Relaxed structures: VPt12Pd3

The amount of Fe in VPt12Pd3 was varied, by putting it in place of one Pt atom (site 2 of 5) in cells of 32 and 16 atoms. In each cell the atoms and the lattice relaxed.

VPt12Pd3 (P4/mmm), relaxed in PBEsol:
{"group": "P4/mmm", "cell": {"a": 3.887, "c": 15.612}, "sites": [["Pd", "1b", 0, 0, 0.5], ["Pd", "2g", 0, 0, 0.2482], ["Pt", "1c", 0.5, 0.5, 0], ["Pt", "1d", 0.5, 0.5, 0.5], ["Pt", "2h", 0.5, 0.5, 0.2474], ["Pt", "4i", 0, 0.5, 0.1193], ["Pt", "4i", 0, 0.5, 0.3744], ["V", "1a", 0, 0, 0]]}

VPt12Pd3 (P4/mmm), relaxed in HSEsol:
{"group": "P4/mmm", "cell": {"a": 3.861, "c": 15.57}, "sites": [["Pd", "1b", 0, 0, 0.5], ["Pd", "2g", 0, 0, 0.2462], ["Pt", "1c", 0.5, 0.5, 0], ["Pt", "1d", 0.5, 0.5, 0.5], ["Pt", "2h", 0.5, 0.5, 0.2468], ["Pt", "4i", 0, 0.5, 0.1179], ["Pt", "4i", 0, 0.5, 0.3741], ["V", "1a", 0, 0, 0]]}

Fe substituting for Pt (site 2 of 5) in VPt12Pd3 (P4/mmm), 4.17% Fe, spin-polarized, relaxed in PBEsol:
{"group": "I4/mmm", "cell": {"a": 5.509, "c": 30.961}, "sites": [["Fe", "2b", 0, 0, 0.5], ["Pd", "4c", 0, 0.5, 0], ["Pd", "8g", 0, 0.5, 0.1248], ["Pt", "2a", 0, 0, 0], ["Pt", "4e", 0, 0, 0.1264], ["Pt", "4e", 0, 0, 0.2501], ["Pt", "4e", 0, 0, 0.3741], ["Pt", "16m", 0.2475, 0.2475, 0.4384], ["Pt", "16m", 0.2498, 0.2498, 0.3097], ["V", "4d", 0, 0.5, 0.25]]}

Fe substituting for Pt (site 2 of 5) in VPt12Pd3 (P4/mmm), 4.17% Fe, spin-polarized, relaxed in r2SCAN (doubtful):
{"group": "I4/mmm", "cell": {"a": 5.537, "c": 31.299}, "sites": [["Fe", "2b", 0, 0, 0.5], ["Pd", "4c", 0, 0.5, 0], ["Pd", "8g", 0, 0.5, 0.1243], ["Pt", "2a", 0, 0, 0], ["Pt", "4e", 0, 0, 0.1268], ["Pt", "4e", 0, 0, 0.2501], ["Pt", "4e", 0, 0, 0.3739], ["Pt", "16m", 0.2475, 0.2475, 0.4385], ["Pt", "16m", 0.2498, 0.2498, 0.31], ["V", "4d", 0, 0.5, 0.25]]}

Fe substituting for Pt (site 2 of 5) in VPt12Pd3 (P4/mmm), 8.33% Fe, spin-polarized, relaxed in PBEsol:
{"group": "P4/mmm", "cell": {"a": 3.879, "c": 15.508}, "sites": [["Fe", "1d", 0.5, 0.5, 0.5], ["Pd", "1b", 0, 0, 0.5], ["Pd", "2g", 0, 0, 0.2523], ["Pt", "1c", 0.5, 0.5, 0], ["Pt", "2h", 0.5, 0.5, 0.2483], ["Pt", "4i", 0, 0.5, 0.1202], ["Pt", "4i", 0, 0.5, 0.3795], ["V", "1a", 0, 0, 0]]}

Fe substituting for Pt (site 2 of 5) in VPt12Pd3 (P4/mmm), 8.33% Fe, spin-polarized, relaxed in r2SCAN (doubtful):
{"group": "P4/mmm", "cell": {"a": 3.903, "c": 15.646}, "sites": [["Fe", "1d", 0.5, 0.5, 0.5], ["Pd", "1b", 0, 0, 0.5], ["Pd", "2g", 0, 0, 0.2531], ["Pt", "1c", 0.5, 0.5, 0], ["Pt", "2h", 0.5, 0.5, 0.2477], ["Pt", "4i", 0, 0.5, 0.1205], ["Pt", "4i", 0, 0.5, 0.3798], ["V", "1a", 0, 0, 0]]}

Fe substituting for Pt (site 2 of 5) in VPt12Pd3 (P4/mmm), 8.33% Fe, spin-polarized, relaxed in HSE06 (doubtful):
{"group": "P4/mmm", "cell": {"a": 3.909, "c": 15.624}, "sites": [["Fe", "1d", 0.5, 0.5, 0.5], ["Pd", "1b", 0, 0, 0.5], ["Pd", "2g", 0, 0, 0.2551], ["Pt", "1c", 0.5, 0.5, 0], ["Pt", "2h", 0.5, 0.5, 0.248], ["Pt", "4i", 0, 0.5, 0.1219], ["Pt", "4i", 0, 0.5, 0.3802], ["V", "1a", 0, 0, 0]]}

Fe substituting for Pt (site 2 of 5) in VPt12Pd3 (P4/mmm), 8.33% Fe, spin-polarized, relaxed in HSEsol (doubtful):
{"group": "P4/mmm", "cell": {"a": 3.875, "c": 15.457}, "sites": [["Fe", "1d", 0.5, 0.5, 0.5], ["Pd", "1b", 0, 0, 0.5], ["Pd", "2g", 0, 0, 0.2546], ["Pt", "1c", 0.5, 0.5, 0], ["Pt", "2h", 0.5, 0.5, 0.2477], ["Pt", "4i", 0, 0.5, 0.1215], ["Pt", "4i", 0, 0.5, 0.3799], ["V", "1a", 0, 0, 0]]}
